Relaxed structures: IrN2

In IrN2, one Ir atom in 16 was replaced by Cr or Hf. All runs used one cell of 48 atoms, in which the atoms and the lattice relaxed.

IrN2 (P21/c), relaxed in r2SCAN+rVV10:
{"group": "P2_1/c", "cell": {"a": 4.827, "b": 4.889, "c": 4.868, "beta": 108.11}, "sites": [["Ir", "4e", 0.2328, 0.0003, 0.2203], ["N", "4e", 0.185, 0.098, 0.7999], ["N", "4e", 0.3249, 0.5872, 0.1584]]}

Cr substituting for Ir in IrN2 (P21/c), 1 in 16, spin-polarized, relaxed in r2SCAN:
48
Lattice="-3.31 4.8922 -4.6259 3.3067 4.8929 4.6291 6.367 -0.0037 -4.6297" pbc="T T T"
N 3.629 5.318 -6.197
N 2.741 4.418 -5.558
Ir 0.753 4.9 -5.65
Ir 5.579 4.89 -5.648
N 5.038 2.869 -5.375
N 5.055 7.769 -5.379
N 2.842 2.017 -3.897
N 2.829 6.904 -3.875
N 5.163 0.479 -3.705
N 0.324 5.371 -3.705
N 5.157 5.367 -3.706
Ir -2.524 4.893 -3.602
Ir 2.315 4.891 -3.607
Ir 4.79 7.337 -3.359
Ir -0.027 2.443 -3.332
Ir 4.806 2.445 -3.339
Ir -0.039 7.336 -3.343
N 1.964 2.916 -3.241
N 6.774 2.907 -3.22
N 1.965 7.802 -3.241
N 6.803 7.808 -3.243
N -0.563 4.466 -3.051
N 4.271 4.462 -3.051
N 4.271 9.36 -3.052
N 2.097 0.427 -1.576
N 2.091 5.315 -1.572
N 6.926 5.314 -1.569
N -0.441 1.973 -1.39
N 4.416 1.984 -1.404
N -0.445 6.875 -1.382
N 4.393 6.865 -1.395
Ir 1.56 2.447 -1.286
Cr 6.417 2.436 -1.268
Ir 1.552 7.34 -1.293
Ir 6.386 7.338 -1.3
Ir 4.056 4.887 -1.024
Ir 8.888 4.89 -1.021
N 1.202 4.412 -0.919
N 6.059 4.406 -0.916
N 1.204 9.308 -0.922
N 3.534 2.864 -0.747
N 3.51 7.763 -0.741
N 1.321 6.913 0.74
N 1.302 2.026 0.771
N 3.634 5.367 0.926
Ir 0.781 4.886 1.034
Ir 5.625 4.888 1.018
N 2.743 4.463 1.577

Cr substituting for Ir in IrN2 (P21/c), 1 in 16, spin-polarized, relaxed in PBEsol:
48
Lattice="-3.2869 4.8663 -4.5937 3.2814 4.865 4.5963 6.3564 -0.0047 -4.6229" pbc="T T T"
N 3.627 5.296 -6.173
Ir 0.762 4.871 -5.627
Ir 5.569 4.863 -5.639
N 2.746 4.393 -5.536
N 5.04 2.856 -5.361
N 5.039 7.727 -5.366
N 2.841 2.001 -3.878
N 2.832 6.867 -3.87
N 5.153 0.479 -3.701
N 0.332 5.345 -3.689
N 5.146 5.338 -3.702
Ir -2.501 4.87 -3.576
Ir 2.32 4.866 -3.593
Ir 4.777 7.297 -3.359
Ir -0.023 2.431 -3.321
Ir 4.8 2.432 -3.334
Ir -0.03 7.298 -3.324
N 1.968 2.901 -3.228
N 6.778 2.89 -3.198
N 1.97 7.758 -3.231
N 6.785 7.766 -3.245
N 4.264 9.305 -3.051
N -0.551 4.441 -3.038
N 4.267 4.432 -3.05
N 2.093 0.428 -1.572
N 2.085 5.29 -1.567
N 6.902 5.282 -1.578
N -0.436 1.961 -1.383
N 4.422 1.976 -1.386
N -0.452 6.839 -1.375
N 4.378 6.823 -1.402
Ir 1.559 2.432 -1.281
Cr 6.357 2.419 -1.315
Ir 1.553 7.297 -1.285
Ir 6.369 7.295 -1.305
Ir 4.037 4.856 -1.032
Ir 8.853 4.859 -1.043
N 1.2 4.386 -0.916
N 6.038 4.371 -0.93
N 1.202 9.254 -0.921
N 3.515 2.85 -0.749
N 3.503 7.723 -0.75
N 1.309 6.871 0.736
N 1.304 2.013 0.756
N 3.614 5.337 0.91
Ir 0.776 4.861 1.028
Ir 5.604 4.859 1
N 2.728 4.435 1.56

Cr substituting for Ir in IrN2 (P21/c), 1 in 16, spin-polarized, relaxed in r2SCAN+rVV10:
48
Lattice="-3.2993 4.8821 -4.6107 3.2954 4.8829 4.6143 6.3589 -0.0043 -4.6241" pbc="T T T"
N 3.627 5.31 -6.184
Ir 0.756 4.889 -5.636
Ir 5.572 4.879 -5.639
N 2.74 4.408 -5.546
N 5.033 2.864 -5.365
N 5.048 7.754 -5.37
N 2.84 2.011 -3.89
N 2.827 6.889 -3.871
N 5.157 0.479 -3.701
N 0.326 5.361 -3.696
N 5.15 5.356 -3.701
Ir -2.515 4.884 -3.59
Ir 2.314 4.881 -3.599
Ir 4.783 7.322 -3.356
Ir -0.025 2.438 -3.324
Ir 4.8 2.44 -3.334
Ir -0.036 7.321 -3.334
N 1.963 2.911 -3.234
N 6.765 2.902 -3.216
N 1.964 7.787 -3.235
N 6.792 7.792 -3.241
N -0.559 4.455 -3.043
N 4.266 4.451 -3.047
N 4.265 9.338 -3.048
N 2.094 0.428 -1.574
N 2.088 5.306 -1.57
N 6.914 5.304 -1.572
N -0.439 1.968 -1.386
N 4.41 1.979 -1.403
N 4.386 6.849 -1.396
N -0.444 6.859 -1.378
Ir 1.559 2.441 -1.283
Cr 6.403 2.43 -1.272
Ir 1.551 7.324 -1.291
Ir 6.374 7.322 -1.302
Ir 4.048 4.876 -1.025
Ir 8.871 4.879 -1.027
N 1.201 4.402 -0.917
N 6.048 4.393 -0.92
N 1.202 9.287 -0.921
N 3.527 2.86 -0.748
N 3.503 7.748 -0.742
N 1.318 6.897 0.737
N 1.3 2.02 0.768
N 3.625 5.357 0.921
Ir 0.779 4.876 1.031
Ir 5.613 4.877 1.01
N 2.736 4.452 1.571

Hf substituting for Ir in IrN2 (P21/c), 1 in 16, relaxed in r2SCAN:
48
Lattice="-3.3443 4.9213 -4.6644 3.3334 4.918 4.6688 6.3855 -0.0093 -4.64" pbc="T T T"
N 3.66 5.181 -6.233
Hf 3.142 7.198 -5.935
Ir 0.739 4.934 -5.686
Ir 5.603 4.895 -5.666
N 2.72 4.359 -5.573
N 5.045 2.873 -5.418
N 5.139 7.844 -5.351
N 2.82 2.025 -3.919
N 2.828 6.962 -3.798
N 5.175 0.485 -3.727
N 0.311 5.41 -3.728
N 5.17 5.39 -3.712
Ir -2.546 4.912 -3.644
Ir 2.31 4.913 -3.616
Ir -0.044 2.462 -3.362
Ir 4.779 2.467 -3.4
Ir -0.054 7.388 -3.356
N 1.945 2.932 -3.269
N 6.783 2.95 -3.287
Ir 4.809 7.379 -3.347
N 6.829 7.839 -3.237
N 1.951 7.862 -3.212
N -0.574 4.495 -3.079
N 4.272 4.486 -3.061
N 4.277 9.421 -3.059
N 2.11 0.439 -1.578
N 6.957 5.348 -1.555
N 2.092 5.351 -1.576
N -0.451 1.988 -1.42
N 4.381 2.042 -1.395
N -0.425 6.922 -1.372
N 4.404 6.904 -1.381
Ir 1.549 2.472 -1.308
Ir 6.402 7.35 -1.285
Ir 1.554 7.39 -1.284
Ir 4.06 4.92 -1.012
Ir 8.942 4.925 -1.004
N 1.203 4.445 -0.923
N 6.086 4.458 -0.891
N 1.205 9.371 -0.926
N 3.482 2.886 -0.729
N 3.521 7.805 -0.734
N 1.318 2.057 0.747
N 1.33 6.958 0.759
N 3.648 5.405 0.944
Ir 0.785 4.926 1.038
Ir 5.644 4.926 1.047
N 2.756 4.498 1.596

Hf substituting for Ir in IrN2 (P21/c), 1 in 16, relaxed in PBEsol:
48
Lattice="-3.3246 4.8977 -4.6326 3.3102 4.8935 4.6385 6.3736 -0.0121 -4.6301" pbc="T T T"
N 3.662 5.132 -6.209
Hf 3.141 7.137 -5.907
Ir 0.748 4.911 -5.662
Ir 5.593 4.866 -5.65
N 2.721 4.322 -5.551
N 5.038 2.856 -5.399
N 5.131 7.808 -5.337
N 2.823 2.012 -3.904
N 2.819 6.928 -3.777
N 5.166 0.483 -3.719
N 0.317 5.388 -3.71
N 5.16 5.365 -3.704
Ir -2.531 4.889 -3.616
Ir 2.312 4.891 -3.601
Ir 4.773 2.456 -3.387
Ir -0.038 2.453 -3.348
N 1.947 2.921 -3.256
N 6.767 2.938 -3.284
Ir 4.792 7.343 -3.347
Ir -0.052 7.354 -3.341
N 1.945 7.829 -3.196
N 6.809 7.799 -3.234
N -0.566 4.471 -3.063
N 4.265 4.461 -3.055
N 4.265 9.372 -3.053
N 2.107 0.441 -1.574
N 2.086 5.329 -1.571
N 6.933 5.317 -1.559
N -0.448 1.975 -1.412
N 4.361 2.032 -1.399
N -0.425 6.887 -1.365
N 4.389 6.866 -1.385
Ir 1.547 2.461 -1.302
Ir 6.38 7.304 -1.289
Ir 1.55 7.354 -1.276
Ir 4.045 4.895 -1.018
Ir 8.909 4.897 -1.021
N 1.199 4.422 -0.92
N 6.066 4.427 -0.899
N 1.201 9.324 -0.921
N 3.472 2.878 -0.733
N 3.51 7.77 -0.737
N 1.307 2.047 0.742
N 1.322 6.92 0.755
N 3.632 5.382 0.931
Ir 0.782 4.904 1.035
Ir 5.623 4.901 1.032
N 2.742 4.474 1.581

Hf substituting for Ir in IrN2 (P21/c), 1 in 16, relaxed in r2SCAN+rVV10:
48
Lattice="-3.3331 4.9115 -4.6494 3.3224 4.9081 4.6534 6.3765 -0.009 -4.6337" pbc="T T T"
N 3.657 5.168 -6.22
Hf 3.146 7.18 -5.923
Ir 0.742 4.924 -5.672
Ir 5.596 4.885 -5.656
N 2.718 4.347 -5.561
N 5.039 2.869 -5.408
N 5.133 7.832 -5.342
N 2.819 2.019 -3.912
N 2.825 6.947 -3.792
N 5.168 0.485 -3.722
N 0.314 5.401 -3.719
N 5.163 5.381 -3.707
Ir -2.538 4.902 -3.632
Ir 2.31 4.904 -3.609
Ir -0.041 2.458 -3.354
Ir 4.773 2.463 -3.394
N 1.944 2.928 -3.262
N 6.772 2.947 -3.284
Ir -0.052 7.374 -3.348
Ir 4.801 7.365 -3.344
N 1.95 7.849 -3.206
N 6.818 7.825 -3.235
N -0.571 4.484 -3.07
N 4.266 4.476 -3.057
N 4.27 9.401 -3.055
N 2.108 0.441 -1.577
N 2.089 5.343 -1.574
N 6.944 5.338 -1.558
N -0.449 1.983 -1.416
N 4.374 2.036 -1.396
N -0.424 6.907 -1.369
N 4.397 6.888 -1.382
Ir 1.548 2.467 -1.306
Ir 6.39 7.333 -1.287
Ir 1.552 7.375 -1.282
Ir 4.053 4.909 -1.013
Ir 8.924 4.916 -1.01
N 1.201 4.435 -0.922
N 6.075 4.445 -0.895
N 1.203 9.352 -0.925
N 3.478 2.884 -0.73
N 3.514 7.792 -0.735
N 1.314 2.051 0.744
N 1.327 6.942 0.755
N 3.64 5.396 0.937
Ir 0.784 4.917 1.034
Ir 5.632 4.916 1.039
N 2.748 4.488 1.589
